Relaxed structures from a DFT study of Sc on Al's site in Al2O3 (R-3c)

They can include metastable forms and reference structures, such as a clean host or a free molecule. Learned potentials proposed many of the starting structures, and made any amorphous part.

A periodic cell (Al75O114Sc, charge -1, atomic moments summing to 0.8 μB), relaxed in r2SCAN:
190
Lattice="7.1392 9.6176 4.3319 11.8987 -1.3739 -4.3319 -4.7595 10.9915 -4.3319" pbc="T T T"
O 7.982 7.901 -7.604
O 5.23 9.745 -7.605
O 8.204 11.207 -7.605
Sc 7.138 9.617 -6.903
Al 7.15 6.84 -6.243
Al 4.727 10.996 -6.243
Al 9.537 11.017 -6.244
O 8.796 4.221 -5.405
O 6.211 5.475 -5.412
O 10.982 5.493 -5.417
O 8.805 6.74 -5.398
O 4.02 6.75 -5.41
O 1.645 8.35 -5.416
O 11.18 8.351 -5.41
O 3.813 9.613 -5.399
O 1.636 10.88 -5.405
O 11.189 10.886 -5.412
O 4.015 12.492 -5.412
O 8.796 12.5 -5.399
O 6.214 13.752 -5.41
O 10.982 13.751 -5.405
O 8.788 15.009 -5.417
O 6.396 8.252 -5.338
O 8.691 9.657 -5.339
O 6.327 10.943 -5.338
Al 7.141 4.12 -4.57
Al 11.903 4.135 -4.572
Al 0.008 8.233 -4.572
Al 4.757 8.231 -4.562
Al 9.529 8.249 -4.562
Al 2.376 12.364 -4.57
Al 7.129 12.373 -4.562
Al 11.898 12.369 -4.57
Al 9.504 16.485 -4.572
Al 7.138 9.617 -4.165
Al 11.902 1.413 -4.104
Al 4.759 5.49 -4.09
Al 9.517 5.498 -4.09
Al -2.349 9.594 -4.105
Al 2.381 9.617 -4.09
Al 11.901 9.621 -4.091
Al 4.753 13.741 -4.09
Al 9.516 13.738 -4.09
Al 11.862 17.845 -4.104
O 12.631 2.895 -3.254
O 3.107 5.384 -3.252
O 12.627 5.398 -3.252
O 0.74 6.973 -3.252
O -1.43 8.222 -3.254
O 12.82 8.243 -3.252
O 5.488 15.225 -3.252
O 8.048 16.481 -3.252
O 10.214 17.736 -3.254
O 7.99 0.047 -3.234
O 10.246 1.266 -3.247
O 7.865 2.869 -3.249
O 5.68 4.119 -3.247
O 10.439 4.127 -3.248
O 7.865 5.39 -3.246
O 5.472 6.962 -3.221
O 10.251 6.98 -3.245
O 3.298 8.241 -3.245
O 8.067 8.25 -3.244
O 0.733 9.504 -3.248
O 5.489 9.497 -3.244
O 10.271 9.503 -3.222
O -1.649 11.102 -3.247
O 3.114 11.102 -3.246
O 7.858 11.106 -3.244
O 12.629 11.103 -3.247
O 0.931 12.363 -3.249
O 5.671 12.388 -3.221
O 10.437 12.361 -3.247
O 3.105 13.63 -3.247
O 7.866 13.632 -3.245
O 12.619 13.621 -3.249
O -1.576 13.666 -3.235
O 15.001 15.14 -3.235
O 10.243 15.222 -3.248
O 12.817 16.485 -3.247
Al 9.518 2.749 -2.405
Al 4.754 2.752 -2.403
Al 14.284 2.751 -2.409
Al -2.382 6.863 -2.409
Al 2.384 6.87 -2.406
Al 7.137 6.881 -2.41
Al 11.895 6.874 -2.406
Al 0 10.991 -2.405
Al 4.769 10.986 -2.409
Al 9.508 10.985 -2.409
Al 14.276 10.986 -2.403
Al 2.385 15.115 -2.403
Al 7.136 15.109 -2.406
Al 11.897 15.112 -2.405
Al 9.513 19.239 -2.409
Al 4.753 0.004 -1.925
Al 2.384 4.134 -1.936
Al 7.138 4.129 -1.924
Al 11.898 4.126 -1.928
Al 0.003 8.241 -1.928
Al 4.766 8.244 -1.925
Al 9.514 8.25 -1.925
Al 14.264 8.242 -1.936
Al 2.385 12.362 -1.924
Al 7.135 12.358 -1.924
Al 11.892 12.361 -1.925
Al 16.656 12.359 -1.925
Al 0.005 16.49 -1.925
Al 4.767 16.476 -1.936
Al 9.514 16.485 -1.928
O 4.034 1.493 -1.081
O 1.467 2.774 -1.118
O 6.22 2.751 -1.081
O -0.728 4.025 -1.084
O 4.036 4.021 -1.09
O 8.788 4.019 -1.084
O 1.653 5.615 -1.086
O 6.413 5.611 -1.078
O 11.168 5.609 -1.087
O 15.915 5.602 -1.084
O 3.836 6.874 -1.08
O 8.597 6.874 -1.082
O 13.348 6.868 -1.086
O 1.651 8.132 -1.087
O 6.412 8.134 -1.073
O 11.166 8.13 -1.08
O 15.901 8.128 -1.117
O 4.033 9.726 -1.081
O 8.786 9.73 -1.073
O 13.536 9.729 -1.09
O 1.464 10.988 -1.084
O 6.216 10.987 -1.073
O 10.97 10.992 -1.078
O 15.726 10.991 -1.081
O 4.031 12.249 -1.078
O 8.785 12.253 -1.081
O 13.544 12.256 -1.081
O 1.651 13.846 -1.081
O 6.413 13.849 -1.08
O 11.162 13.846 -1.084
O 3.843 15.102 -1.09
O 8.595 15.112 -1.087
O 1.655 16.368 -1.081
O 6.415 16.37 -1.086
O 4.047 17.951 -1.117
O 6.228 19.226 -1.084
Al 2.391 1.41 -0.236
Al 4.761 5.502 -0.24
Al 9.518 5.5 -0.245
Al 2.383 9.615 -0.245
Al 7.138 9.617 -0.218
Al 11.891 9.617 -0.24
Al 16.62 9.61 -0.236
Al 4.763 13.734 -0.24
Al 9.514 13.737 -0.245
Al 2.404 17.832 -0.236
Al 4.785 2.761 0.242
Al 2.381 6.87 0.239
Al 7.141 6.872 0.244
Al 11.896 6.871 0.239
Al 4.759 10.987 0.244
Al 9.514 10.993 0.244
Al 14.253 11.008 0.242
Al 2.377 15.083 0.242
Al 7.138 15.111 0.239
O 5.502 4.245 1.082
O 3.304 5.501 1.085
O 8.064 5.492 1.078
O 5.488 6.763 1.085
O 10.252 6.756 1.074
O 3.103 8.352 1.074
O 7.862 8.355 1.096
O 12.62 8.355 1.085
O 5.683 9.621 1.096
O 10.436 9.616 1.085
O 3.103 10.879 1.078
O 7.869 10.876 1.096
O 12.609 10.887 1.082
O 5.491 12.474 1.085
O 10.248 12.481 1.078
O 3.304 13.72 1.082
O 8.06 13.745 1.074
O 5.49 14.996 1.085
Al 4.754 8.249 1.922
Al 9.515 8.237 1.922
Al 7.145 12.367 1.922
Al 7.138 9.617 2.47
O 6.202 8.223 3.258
O 8.814 9.504 3.257
O 6.398 11.125 3.258

A periodic cell (Al31O48Sc), relaxed in HSE06:
80
Lattice="-4.7595 -8.2436 0 -9.5189 0 0 -4.7595 -2.7479 -8.6638" pbc="T T T"
Al -14.276 -8.245 -8.421
Al -9.52 -8.205 -8.447
Al -11.86 -4.14 -8.448
Al -7.17 -4.146 -8.447
O -13.387 -9.604 -7.573
O -8.512 -9.485 -7.619
O -11.163 -8.365 -7.577
O -15.897 -8.333 -7.573
O -13.544 -6.795 -7.573
O -8.781 -6.741 -7.589
O -10.962 -5.512 -7.59
O -6.208 -5.488 -7.577
O -13.471 -4.373 -7.618
O -8.806 -4.236 -7.589
O -11.178 -2.635 -7.577
O -6.566 -2.632 -7.619
Sc -4.757 -2.751 -6.844
Al -11.89 -6.875 -6.741
Al -7.136 -6.864 -6.741
Al -9.522 -2.752 -6.74
Al -9.517 -5.497 -6.259
Al -16.623 -9.591 -6.245
Al -11.937 -9.604 -6.245
Al -14.268 -5.54 -6.244
O -14.992 -9.73 -5.405
O -10.302 -9.704 -5.361
O -12.634 -8.124 -5.405
O -7.867 -8.126 -5.41
O -15.203 -6.884 -5.405
O -10.439 -6.87 -5.417
O -12.617 -5.614 -5.409
O -7.866 -5.61 -5.417
O -5.482 -4.075 -5.362
O -10.246 -4.013 -5.417
O -8.066 -2.755 -5.41
O -12.767 -2.714 -5.361
Al -14.276 -8.245 -4.562
Al -9.524 -8.239 -4.567
Al -11.888 -4.12 -4.567
Al -7.138 -4.133 -4.567
Al -11.896 -6.866 -4.089
Al -7.141 -6.873 -4.089
Al -9.512 -2.751 -4.09
Al -4.757 -2.749 -4.091
O -8.794 -6.979 -3.254
O -11.162 -5.38 -3.254
O -8.593 -4.13 -3.254
O -10.984 -8.233 -3.231
O -6.213 -8.246 -3.245
O -13.548 -6.982 -3.245
O -6.414 -5.399 -3.231
O -3.827 -4.117 -3.249
O -11.151 -2.857 -3.23
O -6.406 -2.87 -3.248
O -8.788 -1.261 -3.246
O -4.037 -1.259 -3.249
Al -9.516 -5.497 -2.409
Al -4.748 -5.495 -2.416
Al -7.139 -1.384 -2.416
Al -2.383 -1.369 -2.416
Al -14.276 -8.245 -1.924
Al -9.526 -8.243 -1.934
Al -11.89 -4.116 -1.934
Al -7.134 -4.133 -1.935
O -12.632 -8.357 -1.065
O -7.882 -8.361 -1.111
O -10.246 -6.757 -1.087
O -5.483 -6.768 -1.065
O -12.812 -5.482 -1.11
O -8.063 -5.499 -1.086
O -10.242 -4.238 -1.086
O -5.483 -4.235 -1.087
O -7.856 -2.652 -1.111
O -3.109 -2.636 -1.087
O -10.435 -1.369 -1.064
O -5.68 -1.379 -1.087
Al -7.165 -6.875 -0.25
Al -11.886 -6.846 -0.25
Al -9.499 -2.771 -0.25
Al -4.757 -2.75 -0.242

A periodic cell (Al31O48Sc, charge -1, net moment 1 μB), relaxed in HSE06:
80
Lattice="-4.7595 -8.2436 0 -9.5189 0 0 -4.7595 -2.7479 -8.6638" pbc="T T T"
Al -11.872 -4.142 -8.452
Al -14.278 -8.245 -8.43
Al -9.512 -8.212 -8.449
Al -7.17 -4.135 -8.449
O -13.411 -9.593 -7.578
O -8.462 -9.417 -7.628
O -11.164 -8.359 -7.588
O -15.877 -8.317 -7.579
O -13.543 -6.822 -7.579
O -8.779 -6.73 -7.601
O -10.959 -5.517 -7.601
O -6.214 -5.49 -7.589
O -13.436 -4.453 -7.625
O -8.816 -4.235 -7.6
O -11.176 -2.636 -7.589
O -6.646 -2.621 -7.623
Sc -4.765 -2.756 -6.878
Al -11.896 -6.876 -6.748
Al -7.133 -6.865 -6.748
Al -9.527 -2.745 -6.748
Al -16.644 -9.591 -6.26
Al -11.93 -9.613 -6.255
Al -14.265 -5.523 -6.258
Al -9.519 -5.495 -6.274
O -14.999 -9.726 -5.41
O -12.637 -8.125 -5.408
O -7.865 -8.116 -5.409
O -15.202 -6.882 -5.409
O -10.44 -6.862 -5.425
O -12.614 -5.62 -5.409
O -7.874 -5.611 -5.425
O -10.246 -4.015 -5.426
O -8.077 -2.754 -5.409
O -12.731 -2.707 -5.352
O -10.331 -9.666 -5.346
O -5.501 -4.121 -5.343
Al -14.279 -8.244 -4.559
Al -9.531 -8.237 -4.577
Al -11.89 -4.114 -4.577
Al -7.139 -4.137 -4.576
Al -4.763 -2.748 -4.181
Al -11.902 -6.863 -4.098
Al -7.142 -6.876 -4.099
Al -9.512 -2.748 -4.099
O -8.798 -6.974 -3.262
O -11.16 -5.377 -3.263
O -8.598 -4.133 -3.264
O -3.828 -4.111 -3.266
O -6.406 -2.872 -3.265
O -4.044 -1.258 -3.265
O -10.989 -8.221 -3.23
O -6.215 -8.244 -3.248
O -13.551 -6.981 -3.249
O -6.423 -5.406 -3.228
O -11.145 -2.857 -3.23
O -8.791 -1.259 -3.25
Al -9.519 -5.496 -2.413
Al -4.747 -5.487 -2.429
Al -7.137 -1.388 -2.43
Al -2.392 -1.368 -2.428
Al -14.277 -8.244 -1.886
Al -9.533 -8.244 -1.949
Al -11.891 -4.108 -1.949
Al -7.131 -4.135 -1.949
O -12.615 -8.36 -1.084
O -7.892 -8.358 -1.132
O -10.251 -6.754 -1.096
O -5.49 -6.751 -1.079
O -12.808 -5.473 -1.136
O -8.064 -5.502 -1.096
O -10.241 -4.234 -1.097
O -5.481 -4.232 -1.097
O -7.854 -2.659 -1.137
O -3.114 -2.634 -1.097
O -10.446 -1.38 -1.078
O -5.68 -1.382 -1.097
Al -4.759 -2.749 -0.253
Al -7.168 -6.88 -0.247
Al -11.894 -6.839 -0.249
Al -9.491 -2.77 -0.248

A periodic cell (Al31O48Sc, charge -2), relaxed in HSE06:
80
Lattice="-4.7595 -8.2436 0 -9.5189 0 0 -4.7595 -2.7479 -8.6638" pbc="T T T"
Al -9.519 -8.184 -8.462
Al -11.847 -4.151 -8.462
Al -7.191 -4.152 -8.463
Al -14.278 -8.244 -8.442
O -13.422 -9.586 -7.59
O -8.451 -9.365 -7.574
O -11.165 -8.364 -7.587
O -15.869 -8.312 -7.59
O -13.544 -6.832 -7.589
O -8.771 -6.721 -7.611
O -10.955 -5.53 -7.611
O -6.21 -5.487 -7.588
O -13.403 -4.487 -7.572
O -8.83 -4.233 -7.61
O -11.18 -2.633 -7.588
O -6.698 -2.635 -7.576
Sc -4.759 -2.749 -7.004
Al -11.901 -6.884 -6.743
Al -7.124 -6.865 -6.743
Al -9.53 -2.738 -6.743
Al -9.519 -5.496 -6.29
Al -16.633 -9.58 -6.23
Al -11.944 -9.615 -6.23
Al -14.257 -5.537 -6.229
O -14.996 -9.73 -5.42
O -10.31 -9.689 -5.383
O -12.633 -8.124 -5.419
O -7.885 -8.098 -5.433
O -15.206 -6.88 -5.419
O -10.43 -6.864 -5.441
O -12.588 -5.612 -5.433
O -7.877 -5.602 -5.441
O -5.493 -4.087 -5.383
O -10.249 -4.023 -5.441
O -8.082 -2.78 -5.434
O -12.752 -2.715 -5.384
Al -9.532 -8.242 -4.59
Al -11.89 -4.111 -4.59
Al -7.134 -4.135 -4.59
Al -14.278 -8.243 -4.397
Al -4.759 -2.748 -4.184
Al -11.904 -6.861 -4.111
Al -7.144 -6.879 -4.111
Al -9.508 -2.747 -4.111
O -10.965 -8.226 -3.266
O -6.289 -8.246 -3.333
O -8.802 -6.97 -3.27
O -13.516 -6.916 -3.333
O -11.155 -5.377 -3.27
O -6.432 -5.382 -3.265
O -8.599 -4.138 -3.27
O -3.835 -4.116 -3.279
O -11.159 -2.878 -3.265
O -6.406 -2.863 -3.278
O -8.752 -1.322 -3.332
O -4.036 -1.262 -3.279
Al -4.75 -5.544 -2.475
Al -7.185 -1.359 -2.477
Al -2.342 -1.341 -2.476
Al -9.519 -5.496 -2.423
Al -9.526 -8.259 -1.964
Al -11.909 -4.108 -1.964
Al -7.122 -4.12 -1.964
O -7.88 -8.358 -1.129
O -12.479 -8.339 -1.143
O -10.233 -6.757 -1.101
O -5.575 -6.642 -1.14
O -12.816 -5.485 -1.129
O -8.07 -5.484 -1.101
O -10.253 -4.248 -1.101
O -5.484 -4.21 -1.107
O -7.862 -2.647 -1.129
O -3.133 -2.647 -1.106
O -10.501 -1.508 -1.14
O -5.661 -1.392 -1.107
Al -14.276 -8.245 -0.929
Al -4.759 -2.748 -0.272
Al -7.203 -6.864 -0.23
Al -11.861 -6.818 -0.229
Al -9.493 -2.807 -0.228

A periodic cell (Al31O48Sc, charge +1, net moment 1 μB), relaxed in HSE06:
80
Lattice="-4.7595 -8.2436 0 -9.5189 0 0 -4.7595 -2.7479 -8.6638" pbc="T T T"
Al -14.211 -8.24 -8.476
Al -9.501 -8.186 -8.45
Al -11.857 -4.171 -8.445
Al -7.173 -4.139 -8.447
O -13.386 -9.594 -7.579
O -8.411 -9.436 -7.62
O -11.142 -8.372 -7.58
O -13.541 -6.793 -7.584
O -8.781 -6.729 -7.584
O -10.961 -5.521 -7.588
O -6.212 -5.471 -7.568
O -13.473 -4.359 -7.622
O -8.811 -4.234 -7.589
O -11.183 -2.61 -7.599
O -6.555 -2.63 -7.615
O -15.81 -8.227 -7.399
Sc -4.748 -2.727 -6.856
Al -9.522 -2.746 -6.753
Al -11.887 -6.886 -6.739
Al -7.194 -6.758 -6.681
Al -14.254 -5.521 -6.264
Al -9.547 -5.48 -6.254
Al -16.634 -9.603 -6.186
Al -11.937 -9.609 -6.244
O -14.995 -9.727 -5.409
O -10.293 -9.706 -5.371
O -12.631 -8.126 -5.411
O -7.876 -8.111 -5.391
O -15.204 -6.894 -5.433
O -10.443 -6.869 -5.413
O -12.619 -5.616 -5.414
O -7.886 -5.596 -5.396
O -5.477 -4.067 -5.377
O -10.259 -3.999 -5.424
O -8.072 -2.753 -5.414
O -12.778 -2.719 -5.361
Al -14.263 -8.257 -4.562
Al -9.538 -8.24 -4.559
Al -11.893 -4.127 -4.564
Al -7.136 -4.119 -4.57
Al -11.898 -6.868 -4.094
Al -7.163 -6.885 -4.053
Al -9.515 -2.76 -4.092
Al -4.756 -2.754 -4.089
O -13.553 -6.99 -3.251
O -11.164 -5.382 -3.255
O -8.59 -4.131 -3.256
O -6.405 -2.879 -3.253
O -8.795 -1.269 -3.256
O -6.215 -8.25 -3.247
O -10.992 -8.233 -3.22
O -8.811 -6.983 -3.237
O -6.409 -5.411 -3.239
O -3.824 -4.125 -3.246
O -11.153 -2.863 -3.231
O -4.042 -1.261 -3.248
Al -9.521 -5.488 -2.432
Al -4.746 -5.5 -2.425
Al -7.145 -1.402 -2.429
Al -2.392 -1.381 -2.416
Al -14.299 -8.265 -1.943
Al -9.523 -8.251 -1.929
Al -11.886 -4.116 -1.933
Al -7.125 -4.138 -1.937
O -12.66 -8.405 -1.086
O -7.879 -8.36 -1.11
O -5.452 -6.777 -1.052
O -10.26 -6.749 -1.058
O -12.779 -5.495 -1.094
O -8.049 -5.514 -1.099
O -10.238 -4.249 -1.073
O -5.466 -4.243 -1.092
O -7.853 -2.667 -1.111
O -3.108 -2.64 -1.087
O -10.442 -1.375 -1.068
O -5.689 -1.379 -1.085
Al -11.923 -6.957 -0.353
Al -7.14 -6.885 -0.251
Al -9.503 -2.764 -0.258
Al -4.752 -2.744 -0.249

A periodic cell (Al31O48Sc, charge +2), relaxed in HSE06:
80
Lattice="-4.7595 -8.2436 0 -9.5189 0 0 -4.7595 -2.7479 -8.6638" pbc="T T T"
Al -9.519 -8.19 -8.456
Al -7.192 -4.134 -8.478
Al -14.265 -8.213 -8.424
Al -11.723 -4.068 -8.438
O -11.06 -2.541 -7.664
O -13.4 -9.549 -7.561
O -8.486 -9.487 -7.639
O -11.155 -8.369 -7.557
O -15.886 -8.253 -7.612
O -8.754 -6.733 -7.606
O -13.541 -6.636 -7.569
O -10.942 -5.504 -7.585
O -6.105 -5.378 -7.555
O -8.798 -4.243 -7.602
O -6.676 -2.619 -7.636
O -13.011 -3.967 -6.972
Sc -4.943 -2.6 -6.885
Al -11.877 -6.86 -6.729
Al -7.124 -6.819 -6.739
Al -9.489 -2.755 -6.748
Al -16.542 -9.516 -6.401
Al -9.511 -5.515 -6.268
Al -12.009 -9.571 -6.234
Al -14.279 -5.541 -6.112
O -12.665 -3.097 -5.827
O -15.025 -9.743 -5.415
O -7.857 -8.18 -5.437
O -12.665 -8.132 -5.392
O -15.22 -6.893 -5.387
O -10.438 -6.893 -5.422
O -7.863 -5.631 -5.426
O -10.226 -4.043 -5.42
O -8.085 -2.75 -5.402
O -10.308 -9.733 -5.349
O -12.621 -5.689 -5.339
O -5.513 -4.033 -5.329
Al -9.509 -8.251 -4.588
Al -7.199 -4.155 -4.55
Al -14.303 -8.268 -4.54
Al -11.823 -4.25 -4.535
Al -11.914 -6.924 -4.068
Al -7.147 -6.894 -4.08
Al -9.532 -2.758 -4.101
Al -4.916 -2.796 -3.996
O -8.797 -7.011 -3.268
O -3.848 -4.115 -3.293
O -11.205 -2.872 -3.299
O -4.037 -1.332 -3.336
O -10.991 -8.266 -3.224
O -6.229 -8.265 -3.237
O -13.569 -7.007 -3.219
O -11.176 -5.417 -3.242
O -6.442 -5.399 -3.224
O -8.625 -4.132 -3.235
O -6.499 -2.87 -3.188
O -8.822 -1.277 -3.224
Al -2.42 -1.381 -2.458
Al -9.525 -5.523 -2.425
Al -4.779 -5.508 -2.42
Al -7.188 -1.363 -2.383
Al -11.925 -4.127 -1.956
Al -14.296 -8.238 -1.913
Al -9.54 -8.24 -1.948
Al -7.161 -4.113 -1.894
O -7.894 -8.369 -1.146
O -10.238 -6.742 -1.119
O -12.838 -5.476 -1.135
O -8.083 -5.467 -1.064
O -10.28 -4.254 -1.116
O -5.492 -4.228 -1.091
O -3.09 -2.638 -1.105
O -5.663 -1.391 -1.108
O -12.642 -8.365 -1.022
O -5.502 -6.771 -1.043
O -7.896 -2.591 -0.989
O -10.402 -1.352 -1.004
Al -7.194 -6.86 -0.269
Al -11.88 -6.82 -0.323
Al -9.583 -2.84 -0.333
Al -4.739 -2.76 -0.247

A periodic cell (Al31O48Sc, charge -4), relaxed in HSE06:
80
Lattice="-4.7595 -8.2436 0 -9.5189 0 0 -4.7595 -2.7479 -8.6638" pbc="T T T"
O -13.761 -3.827 -8.581
Al -7.211 -4.166 -8.486
Al -9.459 -8.255 -8.397
Al -14.228 -8.201 -8.399
Al -11.948 -4.004 -8.261
O -15.701 -10.649 -7.67
O -8.415 -9.501 -7.619
O -15.844 -8.244 -7.552
O -8.736 -6.769 -7.553
O -13.504 -6.741 -7.565
O -10.905 -5.647 -7.565
O -6.229 -5.467 -7.586
O -8.805 -4.253 -7.567
O -6.585 -2.678 -7.605
O -13.323 -9.558 -7.533
O -11.109 -8.413 -7.534
Sc -4.639 -3.008 -6.814
Al -11.884 -6.967 -6.68
Al -7.096 -6.831 -6.718
Al -9.452 -2.717 -6.726
Al -16.622 -9.569 -6.265
Al -9.497 -5.544 -6.263
Al -11.85 -9.678 -6.212
Al -14.258 -5.486 -6.1
Al -12.084 -4.147 -5.816
O -10.254 -4.028 -5.477
O -14.988 -9.72 -5.364
O -12.615 -8.221 -5.366
O -7.861 -8.11 -5.406
O -15.196 -6.871 -5.365
O -10.379 -6.92 -5.393
O -7.873 -5.611 -5.383
O -8.095 -2.761 -5.37
O -10.281 -9.744 -5.322
O -12.538 -5.812 -5.322
O -5.627 -4.067 -5.192
O -12.761 -2.589 -5.222
Al -9.515 -8.293 -4.547
Al -7.218 -4.119 -4.478
Al -14.259 -8.256 -4.426
Al -7.146 -6.887 -4.065
Al -9.643 -2.786 -4.059
Al -4.752 -2.813 -4.054
Al -11.856 -6.842 -3.986
O -6.267 -8.249 -3.276
O -13.549 -6.983 -3.25
O -10.937 -8.265 -3.241
O -8.781 -6.984 -3.23
O -6.459 -5.436 -3.151
O -3.958 -4.158 -3.152
O -8.631 -4.143 -3.242
O -6.429 -2.871 -3.169
O -11.164 -2.841 -3.174
O -4.07 -1.262 -3.207
O -11.12 -5.479 -3.114
O -8.811 -1.295 -3.133
Al -2.417 -1.384 -2.47
Al -4.755 -5.562 -2.375
Al -9.517 -5.505 -2.362
Al -7.112 -1.387 -2.338
Al -11.933 -4.127 -2.122
Al -9.542 -8.246 -1.903
Al -7.11 -4.143 -1.877
Al -14.185 -8.428 -1.549
O -12.389 -8.166 -1.255
O -10.695 -1.455 -1.194
O -7.937 -8.333 -1.074
O -10.153 -6.718 -1.057
O -12.806 -5.465 -1.083
O -10.224 -4.231 -1.067
O -7.838 -2.703 -1.09
O -3.209 -2.679 -1.086
O -5.454 -6.838 -1.015
O -8.019 -5.501 -1.04
O -5.503 -4.308 -1.013
O -5.68 -1.39 -1.034
Al -11.805 -6.769 -0.261
Al -9.55 -2.742 -0.261
Al -7.143 -6.908 -0.195
Al -4.796 -2.788 -0.231

A periodic cell (Al31O48Sc, charge -3, net moment 1 μB), relaxed in HSE06:
80
Lattice="-4.7595 -8.2436 0 -9.5189 0 0 -4.7595 -2.7479 -8.6638" pbc="T T T"
Al -9.514 -8.164 -8.456
Al -7.195 -4.162 -8.462
Al -14.269 -8.292 -8.441
Al -12.036 -4.085 -8.311
O -13.372 -9.616 -7.598
O -8.462 -9.335 -7.603
O -11.15 -8.362 -7.592
O -15.868 -8.318 -7.599
O -13.543 -6.933 -7.577
O -8.8 -6.696 -7.605
O -10.989 -5.49 -7.596
O -6.272 -5.524 -7.59
O -8.83 -4.226 -7.608
O -11.099 -2.586 -7.595
O -6.617 -2.642 -7.65
O -13.502 -4.695 -7.405
Sc -4.637 -2.831 -7.015
Al -7.15 -6.885 -6.757
Al -11.911 -6.894 -6.743
Al -9.492 -2.73 -6.741
Al -16.614 -9.598 -6.271
Al -11.877 -9.64 -6.265
Al -9.523 -5.492 -6.288
Al -14.279 -5.592 -6.112
O -7.88 -8.116 -5.45
O -10.414 -6.871 -5.456
O -14.975 -9.733 -5.415
O -10.26 -9.729 -5.404
O -12.604 -8.159 -5.417
O -15.239 -6.92 -5.417
O -12.557 -5.639 -5.398
O -7.879 -5.605 -5.426
O -10.231 -4.019 -5.424
O -8.047 -2.788 -5.447
O -12.71 -2.726 -5.367
O -5.49 -4.105 -5.332
Al -9.517 -8.258 -4.618
Al -11.873 -4.126 -4.567
Al -7.13 -4.139 -4.567
Al -14.269 -8.261 -4.4
Al -4.747 -2.751 -4.173
Al -11.894 -6.88 -4.1
Al -7.142 -6.887 -4.107
Al -9.499 -2.743 -4.107
O -13.56 -6.861 -3.435
O -6.286 -8.256 -3.339
O -10.901 -8.244 -3.339
O -8.789 -6.965 -3.278
O -11.145 -5.383 -3.259
O -8.592 -4.13 -3.263
O -3.825 -4.111 -3.267
O -6.407 -2.854 -3.255
O -8.742 -1.327 -3.324
O -4.017 -1.268 -3.281
O -6.43 -5.394 -3.236
O -11.142 -2.874 -3.241
Al -4.741 -5.559 -2.458
Al -2.337 -1.33 -2.458
Al -9.508 -5.495 -2.417
Al -7.163 -1.311 -2.447
Al -9.527 -8.253 -1.98
Al -11.909 -4.085 -1.946
Al -7.133 -4.091 -1.943
O -12.444 -8.029 -1.513
O -7.89 -8.35 -1.146
O -10.201 -6.742 -1.107
O -5.493 -6.72 -1.083
O -8.045 -5.492 -1.112
O -12.823 -5.429 -1.126
O -10.248 -4.248 -1.098
O -5.506 -4.207 -1.092
O -7.897 -2.618 -1.093
O -3.167 -2.63 -1.104
O -10.519 -1.481 -1.099
O -5.715 -1.344 -1.115
Al -14.093 -8.331 -0.935
Al -7.166 -6.88 -0.255
Al -11.877 -6.828 -0.27
Al -4.823 -2.7 -0.271
Al -9.519 -2.833 -0.164

A periodic cell (Al31O48Sc, charge +2), relaxed in DD-RSH-CAM:
80
Lattice="-4.7595 -8.2436 0 -9.5189 0 0 -4.7595 -2.7479 -8.6638" pbc="T T T"
Al -9.516 -8.188 -8.459
Al -7.187 -4.129 -8.481
Al -14.264 -8.219 -8.424
Al -11.716 -4.064 -8.437
O -11.058 -2.537 -7.664
O -13.397 -9.554 -7.565
O -8.478 -9.481 -7.646
O -11.156 -8.365 -7.556
O -15.882 -8.253 -7.611
O -8.756 -6.73 -7.606
O -13.543 -6.638 -7.567
O -10.935 -5.497 -7.583
O -6.103 -5.381 -7.557
O -8.793 -4.241 -7.604
O -6.662 -2.613 -7.648
O -13.006 -3.953 -6.967
Sc -4.934 -2.591 -6.858
Al -11.875 -6.856 -6.73
Al -7.127 -6.819 -6.738
Al -9.491 -2.756 -6.749
Al -16.529 -9.504 -6.412
Al -9.508 -5.513 -6.27
Al -12.016 -9.568 -6.238
Al -14.282 -5.547 -6.107
O -12.658 -3.115 -5.845
O -15.02 -9.74 -5.421
O -7.854 -8.178 -5.439
O -12.666 -8.132 -5.392
O -15.223 -6.892 -5.385
O -10.44 -6.892 -5.423
O -7.862 -5.633 -5.426
O -10.224 -4.045 -5.419
O -8.089 -2.748 -5.405
O -10.311 -9.729 -5.336
O -12.621 -5.692 -5.34
O -5.513 -4.033 -5.317
Al -9.51 -8.249 -4.586
Al -14.304 -8.269 -4.539
Al -11.82 -4.256 -4.538
Al -7.203 -4.158 -4.549
Al -11.918 -6.927 -4.07
Al -7.147 -6.895 -4.079
Al -9.534 -2.759 -4.103
Al -4.928 -2.798 -3.974
O -8.799 -7.015 -3.268
O -3.849 -4.115 -3.289
O -11.206 -2.876 -3.301
O -4.047 -1.331 -3.329
O -10.993 -8.265 -3.219
O -6.23 -8.269 -3.239
O -13.575 -7.011 -3.22
O -11.179 -5.414 -3.247
O -6.442 -5.399 -3.224
O -8.624 -4.137 -3.238
O -6.504 -2.874 -3.179
O -8.823 -1.275 -3.227
Al -2.428 -1.382 -2.462
Al -9.53 -5.524 -2.426
Al -4.777 -5.51 -2.418
Al -7.193 -1.364 -2.38
Al -11.925 -4.125 -1.958
Al -14.298 -8.242 -1.914
Al -9.544 -8.236 -1.945
Al -7.161 -4.118 -1.893
O -7.896 -8.371 -1.147
O -10.242 -6.738 -1.122
O -12.838 -5.472 -1.137
O -8.086 -5.471 -1.064
O -10.277 -4.256 -1.115
O -5.489 -4.229 -1.088
O -3.09 -2.635 -1.105
O -5.667 -1.387 -1.101
O -12.637 -8.366 -1.027
O -5.499 -6.769 -1.048
O -7.899 -2.593 -0.989
O -10.402 -1.358 -1.01
Al -7.188 -6.861 -0.269
Al -11.885 -6.821 -0.33
Al -9.586 -2.845 -0.336
Al -4.736 -2.758 -0.244
